BaPbSnO4 (Cmcm)

BaPbSnO4 was modelled from BaSrSnO4 (Cmcm) by replacing Sr by Pb.

The geometry is from HSE06 (our DFT code, 420 eV cutoff) under symmetry constraints. Values from r2SCAN (our DFT code) and the machine-learned potential SevenNet-0 follow a separate relaxation.

Computing times, on virtual CPUs of a shared AMD EPYC server
Method | k-points | One run
HSE06 (our DFT code) | 5×5×4 | 42 s on 4 CPUs
r2SCAN (our DFT code) | 5×5×4 | 55 s on 1 CPU
LAK (VASP) | 5×5×4 | not given
TASK (GPAW) | 5×5×4 | not given
SCAN0 (VASP) | 3×3×3 | not given
SevenNet-0 | n/a | under 1 s on 1 CPU
One run is the wall time to compute the 14-atom cell from scratch, at fixed geometry with those k-points, plus any analysis of its bands, orbitals and charges, which differs between methods.

A machine-learned potential finds that this structure, once disturbed, distorts and gains at least 32 meV per atom. Spin-orbit coupling is left out of the properties listed below, though the crystal holds Pb.

The crystal is orthorhombic (Cmcm). Its primitive cell in fractional coordinates:
a, b, c = 7.128, 7.128, 5.815 Å; α, β, γ = 90°, 90°, 131.93°
O 0.4107 0.5893 0.75
O 0.5893 0.4107 0.25
O 0.094 0.906 0.75
O 0.906 0.094 0.25
O 0 0.5 0.5
O 0 0.5 0
O 0.5 0 0.5
O 0.5 0 0
Pb 0.6015 0.3985 0.75
Pb 0.3985 0.6015 0.25
Sn 0.2507 0.7493 0.75
Sn 0.7493 0.2507 0.25
Ba 0.8979 0.1021 0.75
Ba 0.1021 0.8979 0.25

Sn has 6 O at 2.04 to 2.08 Å.

Property | HSE06 | r2SCAN | SevenNet-0
Band gap (eV) | 3.78 | 3.14 | n/a
Formation energy (eV/atom) | −1.790 | −2.004 | −1.835
Volume per atom (Å³) | 15.70 | 15.78 | 16.43
Harmonic-mean electron mass (m_e) | n/a | 0.474 | n/a
Harmonic-mean hole mass (m_e) | n/a | 1.09 | n/a
Highest TO phonon at Γ (cm⁻¹) | 752 | 743 | 691

In HSE06 the gap is indirect. SCAN0 typically makes a semiconductor's gap 0.7 eV too wide. The hybrid SCAN0 in the program VASP disagrees on the band gap, giving 4.78 eV.

At 0 K, HSE06 finds it unstable, with imaginary vibration at the zone centre (down to 124i cm⁻¹).